Relaxed structures: ScGaAl2O6

A uniaxial stress strained ScGaAl2O6 along [0001]. Positive strain is tensile. The atoms and the rest of the lattice relaxed, so that the only stress is the imposed one.

ScGaAl2O6 (R3), +0.5% uniaxial strain along [0001], relaxed in PBEsol (VASP):
{"group": "R3", "cell": {"a": 4.974, "c": 13.311}, "sites": [["Al", "3a", 0, 0, 0.3515], ["Al", "3a", 0, 0, 0.8496], ["Ga", "3a", 0, 0, 0.1425], ["O", "9b", 0.0376, 0.689, 0.4212], ["O", "9b", 0.0601, 0.3518, 0.9193], ["Sc", "3a", 0, 0, 0.6351]]}

ScGaAl2O6 (R3), +1% uniaxial strain along [0001], relaxed in PBEsol (VASP):
{"group": "R3", "cell": {"a": 4.969, "c": 13.377}, "sites": [["Al", "3a", 0, 0, 0.3515], ["Al", "3a", 0, 0, 0.8495], ["Ga", "3a", 0, 0, 0.1428], ["O", "9b", 0.0374, 0.6888, 0.4211], ["O", "9b", 0.0598, 0.3518, 0.9191], ["Sc", "3a", 0, 0, 0.6356]]}

ScGaAl2O6 (R3), +1.5% uniaxial strain along [0001], relaxed in PBEsol (VASP):
{"group": "R3", "cell": {"a": 4.964, "c": 13.444}, "sites": [["Al", "3a", 0, 0, 0.1507], ["Al", "3a", 0, 0, 0.6486], ["Ga", "3a", 0, 0, 0.8568], ["O", "9b", 0.0152, 0.6447, 0.9123], ["O", "9b", 0.0184, 0.3928, 0.4144], ["Sc", "3a", 0, 0, 0.3639]]}

ScGaAl2O6 (R3), +1.5% uniaxial strain along [0001], other dimensions held, relaxed in PBEsol (VASP):
{"group": "R3", "cell": {"a": 4.979, "c": 13.444}, "sites": [["Al", "3a", 0, 0, 0.3515], ["Al", "3a", 0, 0, 0.8495], ["Ga", "3a", 0, 0, 0.1431], ["O", "9b", 0.0371, 0.6884, 0.421], ["O", "9b", 0.0593, 0.3519, 0.9189], ["Sc", "3a", 0, 0, 0.6361]]}
